Relaxed structures: InPSSe3

In InPSSe3, a fraction x of the Se atoms was replaced by Te. Every composition used one cell of 12 atoms with 6 of these sites, and the atoms and the lattice relaxed.

In2P2S2TeSe5 (P1), relaxed in PBEsol:
12
Lattice="-2.8606 -3.0461 4.7502 3.0099 2.9875 4.6524 -5.7725 5.928 -0.0243" pbc="T T T"
Se -3.918 4.401 1.146
S -1.741 1.377 1.172
P -2.865 0.064 2.285
Se -4.375 1.211 3.436
Se -1.332 4.791 3.536
Se -4.284 7.09 3.452
Te -1.229 -1.157 3.657
In -2.816 2.923 4.633
In -2.77 8.856 4.648
Se -0.955 1.48 5.787
S -4.547 4.237 5.944
P -5.646 2.881 7.043

In2P2S2Te3Se3 (P1), relaxed in PBEsol:
12
Lattice="-2.8411 -3.0697 4.8343 3.0861 3.1459 4.8838 -5.7587 6.0454 0.0015" pbc="T T T"
Se -3.871 4.713 1.122
S -1.685 1.382 1.34
P -2.756 -0.028 2.383
Se -1.324 -1.305 3.52
Te -1.069 4.809 3.541
Te -4.464 1.086 3.824
Te -4.395 7.273 3.804
In -2.796 3.079 4.848
Se -0.846 1.669 6.017
S -4.466 4.519 6.089
P -5.533 3.136 7.163
In 0.21 0.14 9.662

In2P2S2Te5Se (P1), relaxed in PBEsol:
12
Lattice="-2.8758 -3.1181 5.0019 3.129 3.1508 5.0266 -5.7985 6.0622 -0.0358" pbc="T T T"
In -0.064 0.046 0.117
Se -3.892 4.727 1.197
S -1.735 1.436 1.415
P -2.855 0.061 2.457
Te -1.045 4.75 3.53
Te -4.624 1.131 3.846
Te -1.254 -1.192 3.887
Te -4.344 7.284 3.922
In -2.841 3.045 4.815
Te -0.836 1.434 6.088
S -4.458 4.444 6.182
P -5.509 3.102 7.341

InPSTe3 (P1), relaxed in r2SCAN:
12
Lattice="-2.9478 -3.1987 5.0808 3.3076 3.1849 5.1337 -6.1623 6.2835 -0.1226" pbc="T T T"
Te -4.143 4.771 1.045
S -1.719 1.4 1.379
P -2.892 0.09 2.431
Te -1.333 4.992 3.736
Te -1.38 -1.341 3.771
Te -4.643 1.217 3.832
Te -4.596 7.55 3.797
In -2.995 3.145 5.04
In 3.213 3.195 5.128
Te -0.882 1.622 6.214
S -4.62 4.535 6.425
P -5.793 3.225 7.477

InPSTe3 (P1), relaxed in PBEsol:
12
Lattice="-2.9157 -3.0774 5.0925 3.1972 3.06 5.0998 -5.9463 5.9677 -0.0854" pbc="T T T"
Te -3.954 4.402 1.037
S -1.698 1.429 1.346
P -2.825 0.093 2.437
Te -1.268 -1.266 3.813
Te -1.185 4.786 3.774
Te -4.645 1.102 3.902
Te -4.562 7.154 3.863
In -2.928 2.992 5.043
In 3.101 3.076 5.089
Te -0.84 1.41 6.175
S -4.53 4.404 6.4
P -5.657 3.068 7.49
